Relaxed structures: CoPt4Ni3

One point defect at a time was put into CoPt4Ni3: Ni vacancy (next to 2 Co, 4 Ni and 6 Pt); Ni-on-Pt antisite (next to 6 Ni and 6 Pt). The perfect cell has 24 atoms. Its lattice was held, and the atoms relaxed.

CoPt4Ni3 (C2/m), spin-polarized, relaxed in r2SCAN:
{"group": "C2/m", "cell": {"a": 8.635, "b": 2.701, "c": 9.354, "beta": 100.31}, "sites": [["Co", "2c", 0, 0, 0.5], ["Ni", "2a", 0, 0, 0], ["Ni", "4i", 0.0008, 0.5, 0.7481], ["Pt", "4i", 0.2482, 0, 0.3734], ["Pt", "4i", 0.2486, 0, 0.8751]]}

CoPt4Ni3 (C2/m), spin-polarized, relaxed in PBEsol:
{"group": "C2/m", "cell": {"a": 8.548, "b": 2.675, "c": 9.27, "beta": 100.39}, "sites": [["Co", "2c", 0, 0, 0.5], ["Ni", "2a", 0, 0, 0], ["Ni", "4i", 0.0006, 0.5, 0.7475], ["Pt", "4i", 0.2492, 0.5, 0.1247], ["Pt", "4i", 0.25, 0, 0.375]]}

A neutral Ni vacancy (next to 2 Co, 4 Ni and 6 Pt) in CoPt4Ni3 (C2/m), 24-atom cell, spin-polarized, relaxed in r2SCAN:
23
Lattice="4.3177 -4.0515 0.0085 -4.3177 -4.0515 -0.0085 1.6921 0 -9.1993" pbc="T T T"
Ni 1.702 -5.409 -9.184
Ni -2.629 -4.051 -9.178
Ni 1.702 -2.694 -9.184
Pt 3.639 -4.051 -8.051
Pt -0.672 -5.405 -8.044
Pt -0.672 -2.698 -8.044
Ni 1.25 -6.788 -6.87
Ni 1.25 -1.315 -6.87
Pt 3.179 -5.401 -5.778
Pt -1.065 -4.051 -5.761
Pt 3.179 -2.702 -5.778
Co 0.843 -5.439 -4.656
Co 0.843 -2.664 -4.656
Co -3.464 -4.051 -4.628
Pt 2.784 -4.051 -3.454
Pt -1.515 -5.408 -3.436
Pt -1.515 -2.695 -3.436
Ni 0.435 -6.777 -2.296
Ni 0.432 -4.051 -2.324
Ni 0.435 -1.326 -2.296
Pt 2.368 -5.401 -1.142
Pt -1.927 -4.051 -1.125
Pt 2.368 -2.702 -1.142

A neutral Ni vacancy (next to 2 Co, 4 Ni and 6 Pt) in CoPt4Ni3 (C2/m), 24-atom cell, spin-polarized, relaxed in PBEsol:
23
Lattice="4.2738 -4.0127 0.0048 -4.2738 -4.0127 -0.0048 1.6827 0 -9.1158" pbc="T T T"
Ni -2.586 -4.013 -9.114
Pt -0.647 -5.349 -7.964
Pt 3.578 -4.013 -7.973
Pt -0.647 -2.677 -7.964
Ni 1.251 -6.723 -6.808
Ni 1.251 -1.302 -6.808
Pt 3.154 -5.348 -5.721
Pt -1.031 -4.013 -5.71
Pt 3.154 -2.678 -5.721
Co 0.845 0 -4.577
Co 0.826 -5.412 -4.525
Co 0.826 -2.613 -4.525
Pt -1.501 -5.345 -3.426
Pt 2.748 -4.013 -3.446
Pt -1.501 -2.68 -3.426
Ni 0.43 -6.701 -2.306
Ni 0.429 -4.013 -2.295
Ni 0.43 -1.324 -2.306
Pt 2.352 -5.347 -1.134
Pt -1.905 -4.013 -1.117
Pt 2.352 -2.679 -1.134
Ni 0.007 -5.371 -0.011
Ni 0.007 -2.655 -0.011

A neutral Ni-on-Pt antisite (next to 6 Ni and 6 Pt) in CoPt4Ni3 (C2/m), 24-atom cell, spin-polarized, relaxed in r2SCAN:
24
Lattice="4.3177 -4.0515 0.0085 -4.3177 -4.0515 -0.0085 1.6921 0 -9.1993" pbc="T T T"
Ni 1.702 -5.37 -9.17
Ni 1.702 -2.733 -9.17
Ni 5.989 -4.051 -9.135
Pt -0.668 -5.437 -8.056
Pt -0.668 -2.666 -8.056
Ni 3.649 -4.051 -8.046
Ni 1.251 -6.784 -6.912
Ni 1.275 -4.051 -6.932
Ni 1.251 -1.319 -6.912
Pt 3.205 -5.382 -5.804
Pt -1.106 -4.051 -5.778
Pt 3.205 -2.721 -5.804
Co 0.848 -5.408 -4.612
Co 5.159 -4.051 -4.604
Co 0.848 -2.695 -4.612
Pt -1.513 -5.407 -3.439
Pt 2.809 -4.051 -3.431
Pt -1.513 -2.696 -3.439
Ni 0.432 -6.744 -2.303
Ni 0.436 -4.051 -2.305
Ni 0.432 -1.359 -2.303
Pt 2.36 -5.381 -1.104
Pt -1.966 -4.051 -1.142
Pt 2.36 -2.722 -1.104

A neutral Ni-on-Pt antisite (next to 6 Ni and 6 Pt) in CoPt4Ni3 (C2/m), 24-atom cell, spin-polarized, relaxed in PBEsol:
24
Lattice="4.2738 -4.0127 0.0048 -4.2738 -4.0127 -0.0048 1.6827 0 -9.1158" pbc="T T T"
Ni 1.695 -5.321 -9.089
Ni 5.935 -4.013 -9.063
Ni 1.695 -2.704 -9.089
Pt -0.67 -5.383 -7.981
Ni 3.602 -4.013 -7.977
Pt -0.67 -2.642 -7.981
Ni 1.27 -4.013 -6.86
Ni 1.242 -6.715 -6.841
Ni 1.242 -1.31 -6.841
Pt 3.187 -5.332 -5.733
Pt -1.08 -4.013 -5.709
Pt 3.187 -2.693 -5.733
Co 0.843 -5.354 -4.571
Co 5.112 -4.013 -4.573
Co 0.843 -2.672 -4.571
Pt -1.506 -5.356 -3.421
Pt 2.768 -4.013 -3.417
Pt -1.506 -2.67 -3.421
Ni 0.429 -6.683 -2.288
Ni 0.433 -4.013 -2.285
Ni 0.429 -1.342 -2.288
Pt 2.355 -5.332 -1.096
Pt -1.927 -4.013 -1.13
Pt 2.355 -2.693 -1.096
